Relaxed structures: Pt6GeSi2

A uniaxial stress strained Pt6GeSi2 along [0001]. Positive strain is tensile. The atoms and the rest of the lattice relaxed, so that the only stress is the imposed one.

Pt6GeSi2 (P-6), unstable to distortion according to a learned potential, relaxed in r2SCAN (VASP):
{"group": "P-6", "cell": {"a": 6.535, "c": 3.617}, "sites": [["Ge", "1e", "2/3", "1/3", 0], ["Pt", "3j", 0.0003, 0.2694, 0], ["Pt", "3k", 0.0193, 0.626, 0.5], ["Si", "1b", 0, 0, 0.5], ["Si", "1c", "1/3", "2/3", 0]]}

Pt6GeSi2 (P-6), -2% uniaxial strain along [0001], relaxed in r2SCAN (VASP):
{"group": "P-6", "cell": {"a": 6.585, "c": 3.545}, "sites": [["Ge", "1e", "2/3", "1/3", 0], ["Pt", "3j", 0.2713, 0.0008, 0], ["Pt", "3k", 0.0196, 0.6266, 0.5], ["Si", "1b", 0, 0, 0.5], ["Si", "1c", "1/3", "2/3", 0]]}

Pt6GeSi2 (P-6), -2% uniaxial strain along [0001], relaxed in PBEsol (VASP):
{"group": "P-6", "cell": {"a": 6.594, "c": 3.484}, "sites": [["Ge", "1e", "2/3", "1/3", 0], ["Pt", "3j", 0.0011, 0.2732, 0], ["Pt", "3k", 0.0152, 0.6254, 0.5], ["Si", "1b", 0, 0, 0.5], ["Si", "1c", "1/3", "2/3", 0]]}

Pt6GeSi2 (P-6), -1% uniaxial strain along [0001], relaxed in r2SCAN (VASP):
{"group": "P-6", "cell": {"a": 6.559, "c": 3.581}, "sites": [["Ge", "1e", "2/3", "1/3", 0], ["Pt", "3j", 0.2702, 0.0006, 0], ["Pt", "3k", 0.0202, 0.6265, 0.5], ["Si", "1b", 0, 0, 0.5], ["Si", "1c", "1/3", "2/3", 0]]}

Pt6GeSi2 (P-6), -1% uniaxial strain along [0001], relaxed in PBEsol (VASP):
{"group": "P-6", "cell": {"a": 6.566, "c": 3.519}, "sites": [["Ge", "1e", "2/3", "1/3", 0], ["Pt", "3j", 0.0009, 0.2715, 0], ["Pt", "3k", 0.0163, 0.6247, 0.5], ["Si", "1b", 0, 0, 0.5], ["Si", "1c", "1/3", "2/3", 0]]}

Pt6GeSi2 (P-6), +1% uniaxial strain along [0001], relaxed in r2SCAN (VASP):
{"group": "P-6", "cell": {"a": 6.511, "c": 3.653}, "sites": [["Ge", "1e", "2/3", "1/3", 0], ["Pt", "3j", 0.0007, 0.269, 0], ["Pt", "3k", 0.0194, 0.6259, 0.5], ["Si", "1b", 0, 0, 0.5], ["Si", "1c", "1/3", "2/3", 0]]}

Pt6GeSi2 (P-6), +1% uniaxial strain along [0001], relaxed in PBEsol (VASP):
{"group": "P-6", "cell": {"a": 6.515, "c": 3.59}, "sites": [["Ge", "1e", "2/3", "1/3", 0], ["Pt", "3j", 0.0013, 0.2692, 0], ["Pt", "3k", 0.0173, 0.6236, 0.5], ["Si", "1b", 0, 0, 0.5], ["Si", "1c", "1/3", "2/3", 0]]}

Pt6GeSi2 (P-6), +2% uniaxial strain along [0001], relaxed in r2SCAN (VASP):
{"group": "P-6", "cell": {"a": 6.489, "c": 3.689}, "sites": [["Ge", "1e", "2/3", "1/3", 0], ["Pt", "3j", 0.0011, 0.2687, 0], ["Pt", "3k", 0.0195, 0.626, 0.5], ["Si", "1b", 0, 0, 0.5], ["Si", "1c", "1/3", "2/3", 0]]}

Pt6GeSi2 (P-6), +2% uniaxial strain along [0001], relaxed in PBEsol (VASP):
{"group": "P-6", "cell": {"a": 6.49, "c": 3.626}, "sites": [["Ge", "1e", "2/3", "1/3", 0], ["Pt", "3j", 0.0015, 0.2683, 0], ["Pt", "3k", 0.0177, 0.6233, 0.5], ["Si", "1b", 0, 0, 0.5], ["Si", "1c", "1/3", "2/3", 0]]}

Pt6GeSi2 (P-6), +2% uniaxial strain along [0001], other dimensions held, relaxed in r2SCAN (VASP):
{"group": "P-6", "cell": {"a": 6.535, "c": 3.689}, "sites": [["Ge", "1e", "2/3", "1/3", 0], ["Pt", "3j", 0.0004, 0.2697, 0], ["Pt", "3k", 0.021, 0.6285, 0.5], ["Si", "1b", 0, 0, 0.5], ["Si", "1c", "1/3", "2/3", 0]]}

Pt6GeSi2 (P-6), +2% uniaxial strain along [0001], other dimensions held, relaxed in PBEsol (VASP):
{"group": "P-6", "cell": {"a": 6.54, "c": 3.626}, "sites": [["Ge", "1e", "2/3", "1/3", 0], ["Pt", "3j", 0.0011, 0.2696, 0], ["Pt", "3k", 0.0186, 0.6257, 0.5], ["Si", "1b", 0, 0, 0.5], ["Si", "1c", "1/3", "2/3", 0]]}
